Computed properties of Nb4Se3 (R-3m)

Nb4Se3 was built from Bi4Se3 (R-3m) by replacing Bi by Nb.

Method
PBEsol: plane-wave DFT (VASP), gave the structure
PET-OMat-S: machine-learned potential, relaxed for itself
SCAN: meta-GGA DFT (VASP), at the PBEsol geometry

Computing times, on virtual CPUs of a shared server
Method | k-points | One run
PBEsol (VASP) | 10×10×10 | 2.7 min on 2 CPUs
SCAN (VASP) | 10×10×10 | 6.3 min on 8 CPUs
PET-OMat-S | n/a | under 1 s on 1 CPU
One run is the wall time to compute the 7-atom cell from scratch, at fixed geometry with those k-points, plus any analysis of its bands, orbitals and charges, which differs between methods.

The cell's proportions changed by 34% as it relaxed. A machine-learned potential finds that this structure, once disturbed, distorts and gains at least 181 meV per atom. The density of states is a broadened average over interpolated bands, and can be 20% or more from the value at the Fermi level itself.

Structure
The crystal is trigonal (R-3m). Its primitive cell in extended XYZ format, in Å:
7
Lattice="0.5226 -2.7868 -1.637 0 0 -3.274 13.0868 3.4158 -1.637" pbc="T T T"
Se 0 0 0
Se 3.86 -0.238 -1.637
Se 9.75 0.867 -4.911
Nb 11.354 2.129 -3.274
Nb 2.255 -1.5 -3.274
Nb 5.704 1.07 -3.274
Nb 7.906 -0.441 -3.274

Properties
Property | Method and value
Formation energy (eV/atom) | PBEsol gives −0.294, PET-OMat-S gives −0.221
Volume per atom (Å³) | PBEsol gives 17.89, PET-OMat-S gives 18.87
Density of states at E_F (states/eV per atom) | PBEsol gives 0.80, SCAN gives 0.69

It has no band gap in PBEsol, and the states at the Fermi level are mainly Nb d.

Stability
At 0 K, PET-OMat-S finds it unstable, with imaginary vibration at the zone centre (down to 89i cm⁻¹).